Relaxed structures: Ni2GeSi

In Ni2GeSi, every Ni atom was replaced by Pd or Pt. Each began in the structure of Ni2GeSi, and the atoms and the lattice relaxed within its symmetry.

Pd2GeSi (Pmm2), relaxed in PBEsol:
{"group": "Pmm2", "cell": {"a": 3.374, "b": 3.428, "c": 5.071}, "sites": [["Ge", "1d", 0.5, 0.5, 0.8405], ["Pd", "1a", 0, 0, 0.6593], ["Pd", "1d", 0.5, 0.5, 0.3342], ["Si", "1a", 0, 0, 0.166]]}

Pt2GeSi (P4mm), relaxed in r2SCAN:
{"group": "P4mm", "cell": {"a": 3.495, "c": 5.003}, "sites": [["Ge", "1b", 0.5, 0.5, 0.8302], ["Pt", "1a", 0, 0, 0.6748], ["Pt", "1b", 0.5, 0.5, 0.321], ["Si", "1a", 0, 0, 0.174]]}
